Monoclinic Y4ScAlO9 from first principles

Y4ScAlO9 was modelled from Y4Al2O9 (P21/c) by replacing 50% of the Al by Sc in an ordered pattern.

Structure relaxed by PBEsol in a DFT program. Also run on that structure: the hybrid HSE06. Relaxed separately: the machine-learned potential MACE-MPA-0+D3(BJ).

Computing times, on virtual CPUs of a shared AMD EPYC server
Method | k-points | One run
PBEsol | 3×2×2 | 82 s on 2 CPUs
r2SCAN | 3×2×2 | 60 s on 4 CPUs
HSE06 | 2×1×1 | 39 s on 4 CPUs
MACE-MPA-0+D3(BJ) | n/a | 1.4 s on 1 CPU
One run is the wall time to compute the 60-atom cell from scratch, at fixed geometry with those k-points, plus any analysis of its bands, orbitals and charges, which differs between methods.

The crystal is monoclinic, P21/c (No. 14), with a = 7.270 Å, b = 10.595 Å, c = 11.389 Å, β = 107.8°. Its sites are O 4e (0.441, 0.4956, 0.1117), 4e (0.079, 0.0132, 0.3953), 4e (0.309, 0.4892, 0.3439), 4e (0.355, 0.2322, 0.0384), 4e (0.202, 0.0098, 0.1463), 4e (0.561, 0.2589, 0.3865), 4e (0.925, 0.2473, 0.0364), 4e (0.201, 0.2516, 0.2587), 4e (0.749, 0.2422, 0.2202); Al 4e (0.343, 0.3298, 0.3918); Sc 4e (0.197, 0.8308, 0.1222); Y 4e (0.165, 0.3841, 0.0899), 4e (0.657, 0.3722, 0.0551), 4e (0.024, 0.6070, 0.2968), 4e (0.476, 0.1195, 0.2172).

At 0 K, PBEsol finds no imaginary vibration at the zone centre. Its PBEsol energy of mixing from Y4Al2O9 and Y4Sc2O9 in the P21/c structure is +17 meV/atom.

Property | PBEsol | HSE06 | MACE-MPA-0+D3(BJ)
Band gap (eV) | 3.84 | 5.46 | n/a
Formation energy (eV/atom) | −3.475 | n/a | −3.621
Volume per atom (Å³) | 13.92 | n/a | 14.25
Mean static permittivity | 16.2 | n/a | n/a
Bulk modulus (GPa) | 124 | n/a | 114

In PBEsol the gap is indirect; the valence edge is mainly O p.